Ba2TeCl2 (P-3m1)

This crystal was built from Sr2TeCl2 (P-3m1) by replacing Sr by Ba.

VASP relaxed the cell in r2SCAN, with PBE PAW potentials (Cl, Te, Ba_sv_GW), a 520 eV cutoff, Gaussian smearing of 0.02 eV. That geometry also served for the hybrid HSE06 (VASP).

Computing times, on virtual CPUs of a shared Intel Xeon server
Method | k-points | One run
r2SCAN (VASP) | 6×6×3 | not given
GLLB-SC (GPAW) | 6×6×3 | 67 s on 2 CPUs
TASK (GPAW) | 6×6×3 | 84 s on 2 CPUs
HSE06 (VASP) | 3×3×2 | not given
HSEsol (VASP) | 3×3×2 | not given
HSE06+BSE (VASP) | 8×8×4 | not given
One run is the wall time to compute the 5-atom cell from scratch, at fixed geometry with those k-points, plus any analysis of its bands, orbitals and charges, which differs between methods. The time of a method with +BSE in its name includes its semilocal bands and screening, but not the run whose gap it borrows.

Spin-orbit coupling is left out of the properties listed below, though the crystal holds Te. For the thermal conductivity, force constants were fitted to randomly displaced supercells, with k-meshes of their own, for the phonons' Boltzmann equation with three-phonon, four-phonon and isotope scattering. The crystal is perfect, ordered and at its 0 K volume, and conduction and scattering by electrons are left out. With r2SCAN or PBEsol, half of about 90 measured crystals came within a fifth and nine in ten within a factor of 2, not counting the softest and most anharmonic, for which no value is given. Where no program gave Born charges under r2SCAN, PBEsol's were used, which in eleven tests changed a value by up to 4%. A learned potential lacks long-range dipole forces, and is typically 10 to 25% from DFT.

Band gap (eV): r2SCAN gives 3.28, HSE06 gives 3.75
Formation energy (eV/atom): r2SCAN gives −2.601
Volume per atom (Å³): r2SCAN gives 37.31
Mean lattice thermal conductivity at 300 K (W/(m K)): r2SCAN gives 2.73

In r2SCAN the gap is indirect; the valence edge is mainly Te p; the conduction edge is mainly Ba d. GLLB-SC in the program GPAW disagrees on the band gap, giving 5.38 eV. Local-orbital LDA in the program SIESTA disagrees on the volume per atom, giving 33.80 Å³. Excitons were added by the Bethe-Salpeter equation (HSE06+BSE, in VASP), on PBEsol bands moved rigidly to the gap of HSE06. In tests, such excitons' binding energies lay up to 35% above those of published calculations. The ions are held still. In a polar crystal their screening weakens the real binding, at times severalfold if it is well under 1 eV. The equation's k-mesh and limited bands can put its refractive index 5% off, or 10% near the absorption edge. HSE06's gap is often 1 to 3 eV too narrow in a wide-gap crystal, and about 1 eV in a thin film, which puts the excitons too low by as much, and an index up to 15% too high. In HSE06+BSE, the lowest direct exciton's binding energy is 0.62 eV, the lowest bright exciton's energy is 3.40 eV and the mean refractive index at 589 nm is 2.25. The binding energy counts from the smallest direct gap, and that exciton is bright.

At 0 K, r2SCAN finds no imaginary vibration at the zone centre.

Trigonal, P-3m1 (No. 164), with a = 5.077 Å, c = 8.358 Å
Cl 2d (2/3, 1/3, 0.375)
Ba 2d (1/3, 2/3, 0.241)
Te 1a (0, 0, 0)